Relaxed structures: SiC4

In SiC4, one C atom in 32 (site 8 of 8) was replaced by B or N. All runs used one cell of 40 atoms, in which the atoms and the lattice relaxed.

B substituting for C (site 8 of 8) in SiC4 (R3m), 1 in 32, relaxed in PBE (VASP):
{"group": "R3m", "cell": {"a": 5.544, "c": 34.514}, "sites": [["B", "3a", 0, 0, 0.0971], ["C", "3a", 0, 0, 0.251], ["C", "3a", 0, 0, 0.2952], ["C", "3a", 0, 0, 0.51], ["C", "3a", 0, 0, 0.6446], ["C", "3a", 0, 0, 0.6894], ["C", "3a", 0, 0, 0.8593], ["C", "3a", 0, 0, 0.9035], ["C", "9b", 0.0007, 0.5003, 0.2514], ["C", "9b", 0.0011, 0.5006, 0.2958], ["C", "9b", 0.0032, 0.5016, 0.5108], ["C", "9b", 0.1668, 0.3335, 0.4322], ["C", "9b", 0.167, 0.3339, 0.2363], ["C", "9b", 0.1671, 0.3342, 0.1918], ["C", "9b", 0.1679, 0.3358, 0.9773], ["C", "9b", 0.1682, 0.3364, 0.0216], ["Si", "3a", 0, 0, 0.0426], ["Si", "3a", 0, 0, 0.4541], ["Si", "9b", 0.0006, 0.5003, 0.0448], ["Si", "9b", 0.0025, 0.5012, 0.4557]]}

N substituting for C (site 8 of 8) in SiC4 (R3m), 1 in 32, spin-polarized, relaxed in PBE (VASP):
{"group": "R3m", "cell": {"a": 5.52, "c": 34.312}, "sites": [["C", "3a", 0, 0, 0.2514], ["C", "3a", 0, 0, 0.2961], ["C", "3a", 0, 0, 0.5101], ["C", "3a", 0, 0, 0.6444], ["C", "3a", 0, 0, 0.6891], ["C", "3a", 0, 0, 0.8582], ["C", "3a", 0, 0, 0.903], ["C", "9b", 0, 0.5, 0.9031], ["C", "9b", 0.0002, 0.5001, 0.8583], ["C", "9b", 0.0005, 0.5002, 0.6894], ["C", "9b", 0.0011, 0.5006, 0.6445], ["C", "9b", 0.0022, 0.5011, 0.0983], ["C", "9b", 0.1667, 0.3335, 0.5846], ["C", "9b", 0.1667, 0.3335, 0.6293], ["C", "9b", 0.1676, 0.3352, 0.8433], ["N", "3a", 0, 0, 0.0997], ["Si", "3a", 0, 0, 0.0445], ["Si", "3a", 0, 0, 0.4541], ["Si", "9b", 0.0005, 0.5002, 0.0447], ["Si", "9b", 0.0079, 0.5039, 0.4544]]}
